Relaxed structures: MgTiIrAl

The amount of Tl in MgTiIrAl was varied, by putting it in place of one Al atom in cells of 64, 32 and 16 atoms. In each cell the atoms and the lattice relaxed.

MgTiIrAl (F-43m), relaxed in LAK (VASP):
{"group": "F-43m", "cell": {"a": 6.243}, "sites": [["Al", "4d", 0.25, 0.25, 0.75], ["Ir", "4b", 0, 0, 0.5], ["Mg", "4a", 0, 0, 0], ["Ti", "4c", 0.25, 0.25, 0.25]]}

Tl substituting for Al in MgTiIrAl (F-43m), 6.25% Tl, relaxed in HSE06 (our DFT code):
{"group": "I-43m", "cell": {"a": 12.427}, "sites": [["Al", "6b", 0, 0, 0.5], ["Al", "24g", 0.0005, 0.2506, 0.7494], ["Ir", "8c", 0.1315, 0.1315, 0.8685], ["Ir", "24g", 0.1241, 0.1241, 0.3751], ["Mg", "8c", 0.1275, 0.1275, 0.1275], ["Mg", "24g", 0.1249, 0.3747, 0.3747], ["Ti", "8c", 0.25, 0.25, 0.75], ["Ti", "12d", 0, 0.25, 0.5], ["Ti", "12e", 0, 0, 0.2521], ["Tl", "2a", 0, 0, 0]]}

Tl substituting for Al in MgTiIrAl (F-43m), 6.25% Tl, relaxed in PBEsol (our DFT code):
{"group": "I-43m", "cell": {"a": 12.422}, "sites": [["Al", "6b", 0, 0, 0.5], ["Al", "24g", 0.0004, 0.2506, 0.7494], ["Ir", "8c", 0.1316, 0.1316, 0.8684], ["Ir", "24g", 0.1241, 0.1241, 0.375], ["Mg", "8c", 0.1273, 0.1273, 0.1273], ["Mg", "24g", 0.125, 0.3748, 0.3748], ["Ti", "8c", 0.2499, 0.2499, 0.2499], ["Ti", "12d", 0, 0.25, 0.5], ["Ti", "12e", 0, 0, 0.2518], ["Tl", "2a", 0, 0, 0]]}

Tl substituting for Al in MgTiIrAl (F-43m), 6.25% Tl, relaxed in r2SCAN (our DFT code):
{"group": "I-43m", "cell": {"a": 12.466}, "sites": [["Al", "6b", 0, 0, 0.5], ["Al", "24g", 0.0005, 0.2506, 0.7494], ["Ir", "8c", 0.1317, 0.1317, 0.8683], ["Ir", "24g", 0.1241, 0.1241, 0.3751], ["Mg", "8c", 0.1273, 0.1273, 0.1273], ["Mg", "24g", 0.1249, 0.3747, 0.3747], ["Ti", "8c", 0.2499, 0.2499, 0.2499], ["Ti", "12d", 0, 0.25, 0.5], ["Ti", "12e", 0, 0, 0.252], ["Tl", "2a", 0, 0, 0]]}

Tl substituting for Al in MgTiIrAl (F-43m), 12.5% Tl, relaxed in HSE06 (our DFT code):
{"group": "F-43m", "cell": {"a": 12.46}, "sites": [["Al", "4b", 0, 0, 0.5], ["Al", "24g", 0.0008, 0.25, 0.75], ["Ir", "16e", 0.1247, 0.1247, 0.3753], ["Ir", "16e", 0.1299, 0.1299, 0.8701], ["Mg", "16e", 0.126, 0.126, 0.626], ["Mg", "16e", 0.1271, 0.1271, 0.1271], ["Ti", "4c", 0.25, 0.25, 0.25], ["Ti", "4d", 0.25, 0.25, 0.75], ["Ti", "24f", 0, 0, 0.252], ["Tl", "4a", 0, 0, 0]]}

Tl substituting for Al in MgTiIrAl (F-43m), 12.5% Tl, relaxed in PBEsol (our DFT code):
{"group": "F-43m", "cell": {"a": 12.454}, "sites": [["Al", "4b", 0, 0, 0.5], ["Al", "24g", 0.0006, 0.25, 0.75], ["Ir", "16e", 0.1247, 0.1247, 0.3753], ["Ir", "16e", 0.1301, 0.1301, 0.8699], ["Mg", "16e", 0.1259, 0.1259, 0.6259], ["Mg", "16e", 0.127, 0.127, 0.127], ["Ti", "4c", 0.25, 0.25, 0.25], ["Ti", "4d", 0.25, 0.25, 0.75], ["Ti", "24f", 0, 0, 0.2518], ["Tl", "4a", 0, 0, 0]]}

Tl substituting for Al in MgTiIrAl (F-43m), 12.5% Tl, relaxed in r2SCAN (our DFT code):
{"group": "F-43m", "cell": {"a": 12.499}, "sites": [["Al", "4b", 0, 0, 0.5], ["Al", "24g", 0.0006, 0.25, 0.75], ["Ir", "16e", 0.1247, 0.1247, 0.3753], ["Ir", "16e", 0.1301, 0.1301, 0.8699], ["Mg", "16e", 0.126, 0.126, 0.626], ["Mg", "16e", 0.127, 0.127, 0.127], ["Ti", "4c", 0.25, 0.25, 0.25], ["Ti", "4d", 0.25, 0.25, 0.75], ["Ti", "24f", 0, 0, 0.252], ["Tl", "4a", 0, 0, 0]]}

Tl substituting for Al in MgTiIrAl (F-43m), 25% Tl, relaxed in HSE06 (our DFT code):
{"group": "P-43m", "cell": {"a": 6.262}, "sites": [["Al", "3d", 0, 0, 0.5], ["Ir", "4e", 0.2406, 0.2406, 0.2406], ["Mg", "4e", 0.2439, 0.2439, 0.7561], ["Ti", "1a", 0, 0, 0], ["Ti", "3c", 0, 0.5, 0.5], ["Tl", "1b", 0.5, 0.5, 0.5]]}

Tl substituting for Al in MgTiIrAl (F-43m), 25% Tl, relaxed in PBEsol (our DFT code):
{"group": "P-43m", "cell": {"a": 6.259}, "sites": [["Al", "3d", 0, 0, 0.5], ["Ir", "4e", 0.2402, 0.2402, 0.2402], ["Mg", "4e", 0.2442, 0.2442, 0.7558], ["Ti", "1a", 0, 0, 0], ["Ti", "3c", 0, 0.5, 0.5], ["Tl", "1b", 0.5, 0.5, 0.5]]}

Tl substituting for Al in MgTiIrAl (F-43m), 25% Tl, relaxed in r2SCAN (our DFT code):
{"group": "P-43m", "cell": {"a": 6.282}, "sites": [["Al", "3d", 0, 0, 0.5], ["Ir", "4e", 0.2401, 0.2401, 0.2401], ["Mg", "4e", 0.244, 0.244, 0.756], ["Ti", "1a", 0, 0, 0], ["Ti", "3c", 0, 0.5, 0.5], ["Tl", "1b", 0.5, 0.5, 0.5]]}

Tl substituting for Al in MgTiIrAl (F-43m), 25% Tl, relaxed in LDA (GPAW):
{"group": "P-43m", "cell": {"a": 6.2}, "sites": [["Al", "3d", 0, 0, 0.5], ["Ir", "4e", 0.2404, 0.2404, 0.2404], ["Mg", "4e", 0.2443, 0.2443, 0.7557], ["Ti", "1a", 0, 0, 0], ["Ti", "3c", 0, 0.5, 0.5], ["Tl", "1b", 0.5, 0.5, 0.5]]}

Tl substituting for Al in MgTiIrAl (F-43m), 25% Tl, relaxed in LAK (VASP):
{"group": "P-43m", "cell": {"a": 6.32}, "sites": [["Al", "3d", 0, 0, 0.5], ["Ir", "4e", 0.2393, 0.2393, 0.2393], ["Mg", "4e", 0.2432, 0.2432, 0.7568], ["Ti", "1a", 0, 0, 0], ["Ti", "3c", 0, 0.5, 0.5], ["Tl", "1b", 0.5, 0.5, 0.5]]}
